Trigonal PtReSe4 from first principles

This crystal was derived from SnMoS4 (P3m1; itself made from SnS2 by substitution) by replacing S by Se, then replacing Sn by Pt, then replacing Mo by Re.

rev-vdW-DF2: plane-wave DFT (VASP), gave the structure

Computing times, on virtual CPUs of a shared server
Method | k-points | One run
rev-vdW-DF2 (VASP) | 12×12×3 | 4 min on 2 CPUs
TPSS (VASP) | 12×12×3 | 26 min on 2 CPUs
One run is the wall time to compute the 6-atom cell from scratch, at fixed geometry with those k-points, plus any analysis of its bands, orbitals and charges, which differs between methods.

A machine-learned potential finds that this structure, once disturbed, distorts and gains at least 161 meV per atom. The density of states is a broadened average over interpolated bands, and can be 20% or more from the value at the Fermi level itself. Bulk PtReSe4 was computed with parallel spins. At its relaxed geometry under rev-vdW-DF2, one antiparallel start ends about 35 meV per magnetic atom higher, and no other order was tried.

data_PtReSe4
_symmetry_space_group_name_H-M 'P3m1'
_symmetry_Int_Tables_number 156
_cell_length_a 3.621
_cell_length_b 3.621
_cell_length_c 11.408
_cell_angle_alpha 90
_cell_angle_beta 90
_cell_angle_gamma 120
loop_
_atom_site_label
_atom_site_fract_x
_atom_site_fract_y
_atom_site_fract_z
Se1 0.6667 0.3333 0.754
Se2 0.3333 0.6667 0.2462
Se3 0 0 0.0029
Se4 0 0 0.4966
Re1 0.3333 0.6667 0.6254
Pt1 0.6667 0.3333 0.1249

Property | rev-vdW-DF2
Formation energy (eV/atom) | −0.128
Spin moment per atom (μB) | 0.15
Volume per atom (Å³) | 21.59
Density of states at E_F (states/eV per atom) | 0.55

It has no band gap in rev-vdW-DF2, and the states at the Fermi level are mainly Re d and Se p.